Cubic CaHfIrZn from first principles

The starting structure is that of Y2RuZn (Fm-3m), with Ru replaced by Ir and Y replaced by equal parts of Ca and Hf in one ordered arrangement.

Structure relaxed by PBEsol in the program VASP. Relaxed separately: the machine-learned potential PET-MAD-S 1.6.

Computing times, on virtual CPUs of a shared server
Method | k-points | One run
PBEsol (VASP) | 9×9×9 | 70 s on 1 CPU
PET-MAD-S 1.6 | n/a | under 1 s on 1 CPU
One run is the wall time to compute the 4-atom cell from scratch, at fixed geometry with those k-points, plus any analysis of its bands, orbitals and charges, which differs between methods.

The density of states is a broadened average over interpolated bands, and can be 20% or more from the value at the Fermi level itself. The Fermi velocity is from interpolated bands, which at times puts it 10 to 20% too low.

{"space_group": "F-43m (No. 216)", "abc_angstrom": [6.641, 6.641, 6.641], "angles": [90, 90, 90], "sites": [["Ca", "4d", 0.25, 0.25, 0.75], ["Zn", "4a", 0, 0, 0], ["Hf", "4c", 0.25, 0.25, 0.25], ["Ir", "4b", 0, 0, 0.5]]}

Property | Method and value
Formation energy (eV/atom) | PBEsol gives −0.314, PET-MAD-S 1.6 gives −0.377
Volume per atom (Å³) | PBEsol gives 18.30, PET-MAD-S 1.6 gives 18.80
Bulk modulus (GPa) | PBEsol gives 119, PET-MAD-S 1.6 gives 105
Density of states at E_F (states/eV per atom) | PBEsol gives 0.55
Shear modulus (GPa) | PBEsol gives 35, PET-MAD-S 1.6 gives 26
Debye temperature from elasticity (K) | PBEsol gives 229, PET-MAD-S 1.6 gives 199
Highest phonon at Γ (cm⁻¹) | PBEsol gives 257, PET-MAD-S 1.6 gives 256
Mean Fermi velocity (10⁵ m/s) | PBEsol gives 5.5

It has no band gap in PBEsol.

At 0 K, PBEsol finds no imaginary vibration at the zone centre.